Relaxed structures: CuAg7O4

In CuAg7O4, every Cu atom was replaced by Li, Na or In. Each began in the structure of CuAg7O4, and the atoms and the lattice relaxed within its symmetry.

CuAg7O4 (R-3m), relaxed in r2SCAN (VASP):
{"group": "R-3m", "cell": {"a": 6.978, "c": 14.621}, "sites": [["Ag", "3b", 0, 0, 0.5], ["Ag", "9d", 0, 0.5, 0.5], ["Ag", "9e", 0, 0.5, 0], ["Cu", "3a", 0, 0, 0], ["O", "6c", 0, 0, 0.124], ["O", "6c", 0, 0, 0.3601]]}

LiAg7O4 (R-3m), relaxed in PBEsol (VASP):
{"group": "R-3m", "cell": {"a": 6.704, "c": 15.394}, "sites": [["Ag", "3b", 0, 0, 0.5], ["Ag", "9d", 0, 0.5, 0.5], ["Ag", "9e", 0, 0.5, 0], ["Li", "3a", 0, 0, 0], ["O", "6c", 0, 0, 0.1181], ["O", "6c", 0, 0, 0.3685]]}

NaAg7O4 (R-3m), relaxed in PBEsol (VASP):
{"group": "R-3m", "cell": {"a": 6.48, "c": 17.361}, "sites": [["Ag", "3a", 0, 0, 0], ["Ag", "9d", 0, 0.5, 0.5], ["Ag", "9e", 0, 0.5, 0], ["Na", "3b", 0, 0, 0.5], ["O", "6c", 0, 0, 0.1199], ["O", "6c", 0, 0, 0.3777]]}

InAg7O4 (R-3m), unstable to distortion according to a learned potential, relaxed in PBEsol (VASP):
{"group": "R-3m", "cell": {"a": 6.113, "c": 19.488}, "sites": [["Ag", "3a", 0, 0, 0], ["Ag", "9d", 0, 0.5, 0.5], ["Ag", "9e", 0, 0.5, 0], ["In", "3b", 0, 0, 0.5], ["O", "6c", 0, 0, 0.1087], ["O", "6c", 0, 0, 0.3864]]}

NaAg7O4 (R-3m), held on the lattice of CuAg7O4, relaxed in r2SCAN (VASP):
{"group": "R-3m", "cell": {"a": 6.986, "c": 14.569}, "sites": [["Ag", "3b", 0, 0, 0.5], ["Ag", "9d", 0, 0.5, 0.5], ["Ag", "9e", 0, 0.5, 0], ["Na", "3a", 0, 0, 0], ["O", "6c", 0, 0, 0.1439], ["O", "6c", 0, 0, 0.3602]]}

NaAg7O4 (R-3m), held on the lattice of CuAg7O4, relaxed in PBEsol (VASP):
{"group": "R-3m", "cell": {"a": 6.918, "c": 14.405}, "sites": [["Ag", "3b", 0, 0, 0.5], ["Ag", "9d", 0, 0.5, 0.5], ["Ag", "9e", 0, 0.5, 0], ["Na", "3a", 0, 0, 0], ["O", "6c", 0, 0, 0.1453], ["O", "6c", 0, 0, 0.3601]]}
